Relaxed structures: AlB7N8

In AlB7N8, every N atom was replaced by P, As or Sb. Each began in the structure of AlB7N8, and the atoms and the lattice relaxed within its symmetry.

AlB7N8 (P-6m2), unstable to distortion according to a learned potential, relaxed in PBE+D3(BJ) (VASP):
{"group": "P-6m2", "cell": {"a": 2.611, "c": 26.261}, "sites": [["Al", "1a", 0, 0, 0], ["B", "1b", 0, 0, 0.5], ["B", "2g", 0, 0, 0.2485], ["B", "2h", "1/3", "2/3", 0.1231], ["B", "2h", "1/3", "2/3", 0.3743], ["N", "1c", "1/3", "2/3", 0], ["N", "1d", "1/3", "2/3", 0.5], ["N", "2h", "1/3", "2/3", 0.2485], ["N", "2i", "2/3", "1/3", 0.1233], ["N", "2i", "2/3", "1/3", 0.3743]]}

AlB7P8 (P-6m2), unstable to distortion according to a learned potential, relaxed in PBE+D3(BJ) (VASP):
{"group": "P-6m2", "cell": {"a": 3.319, "c": 28.117}, "sites": [["Al", "1a", 0, 0, 0], ["B", "1b", 0, 0, 0.5], ["B", "2g", 0, 0, 0.2504], ["B", "2h", "1/3", "2/3", 0.1263], ["B", "2h", "1/3", "2/3", 0.3751], ["P", "1c", "1/3", "2/3", 0], ["P", "1d", "1/3", "2/3", 0.5], ["P", "2h", "1/3", "2/3", 0.2503], ["P", "2i", "2/3", "1/3", 0.1265], ["P", "2i", "2/3", "1/3", 0.3751]]}

AlB7As8 (P-6m2), unstable to distortion according to a learned potential, relaxed in PBE+D3(BJ) (VASP):
{"group": "P-6m2", "cell": {"a": 3.488, "c": 28.873}, "sites": [["Al", "1a", 0, 0, 0], ["As", "1c", "1/3", "2/3", 0], ["As", "1d", "1/3", "2/3", 0.5], ["As", "2h", "1/3", "2/3", 0.2507], ["As", "2i", "2/3", "1/3", 0.1273], ["As", "2i", "2/3", "1/3", 0.3755], ["B", "1b", 0, 0, 0.5], ["B", "2g", 0, 0, 0.2511], ["B", "2h", "1/3", "2/3", 0.1283], ["B", "2h", "1/3", "2/3", 0.3757]]}

AlB7Sb8 (P-6m2), unstable to distortion according to a learned potential, relaxed in PBE+D3(BJ) (VASP):
{"group": "P-6m2", "cell": {"a": 3.862, "c": 25.18}, "sites": [["Al", "1a", 0, 0, 0], ["B", "1b", 0, 0, 0.5], ["B", "2g", 0, 0, 0.2731], ["B", "2h", "1/3", "2/3", 0.1571], ["B", "2h", "1/3", "2/3", 0.4008], ["Sb", "1c", "1/3", "2/3", 0], ["Sb", "1d", "1/3", "2/3", 0.5], ["Sb", "2h", "1/3", "2/3", 0.2495], ["Sb", "2i", "2/3", "1/3", 0.1284], ["Sb", "2i", "2/3", "1/3", 0.3732]]}
